Relaxed structures: HfZrN2

One point defect at a time was put into HfZrN2: N vacancy (next to 6 Zr); Hf vacancy (site 1 of 2); Hf vacancy (site 2 of 2). The perfect cell has 36 atoms. Its lattice was held, and the atoms relaxed.

A neutral N vacancy (next to 6 Zr) in HfZrN2 (P-3m1), 36-atom cell, relaxed in PBEsol (VASP):
{"group": "P31m", "cell": {"a": 5.539, "c": 15.672}, "sites": [["Hf", "1a", 0, 0, 0.8336], ["Hf", "2b", "1/3", "2/3", 0.8346], ["Hf", "3c", 0, 0.3338, 0.0007], ["Hf", "3c", 0, 0.6661, 0.1643], ["N", "1a", 0, 0, 0.0825], ["N", "2b", "1/3", "2/3", 0.0825], ["N", "2b", "1/3", "2/3", 0.5839], ["N", "3c", 0, 0.3317, 0.2449], ["N", "3c", 0, 0.3324, 0.7558], ["N", "3c", 0, 0.6683, 0.4154], ["N", "3c", 0, 0.6684, 0.9177], ["Zr", "1a", 0, 0, 0.3331], ["Zr", "2b", "1/3", "2/3", 0.3322], ["Zr", "3c", 0, 0.345, 0.4985], ["Zr", "3c", 0, 0.6559, 0.6696]]}

A neutral Hf vacancy (site 1 of 2) in HfZrN2 (P-3m1), 36-atom cell, relaxed in PBEsol (VASP):
{"group": "P31m", "cell": {"a": 5.539, "c": 15.672}, "sites": [["Hf", "2b", "1/3", "2/3", 0.166], ["Hf", "3c", 0, 0.3314, 0.8358], ["Hf", "3c", 0, 0.6775, 0.0031], ["N", "1a", 0, 0, 0.4163], ["N", "1a", 0, 0, 0.9174], ["N", "2b", "1/3", "2/3", 0.4137], ["N", "2b", "1/3", "2/3", 0.9193], ["N", "3c", 0, 0.3342, 0.5834], ["N", "3c", 0, 0.3471, 0.0798], ["N", "3c", 0, 0.6514, 0.2476], ["N", "3c", 0, 0.6661, 0.7556], ["Zr", "1a", 0, 0, 0.6681], ["Zr", "2b", "1/3", "2/3", 0.6681], ["Zr", "3c", 0, 0.3219, 0.3288], ["Zr", "3c", 0, 0.6688, 0.4989]]}

A neutral Hf vacancy (site 2 of 2) in HfZrN2 (P-3m1), 36-atom cell, relaxed in PBEsol (VASP):
{"group": "P-31m", "cell": {"a": 5.539, "c": 15.672}, "sites": [["Hf", "2c", "1/3", "2/3", 0], ["Hf", "6k", 0, 0.3232, 0.1621], ["N", "2e", 0, 0, 0.2453], ["N", "4h", "1/3", "2/3", 0.2434], ["N", "6k", 0, 0.334, 0.4154], ["N", "6k", 0, 0.3472, 0.9157], ["Zr", "1b", 0, 0, 0.5], ["Zr", "2d", "1/3", "2/3", 0.5], ["Zr", "6k", 0, 0.3309, 0.6692]]}
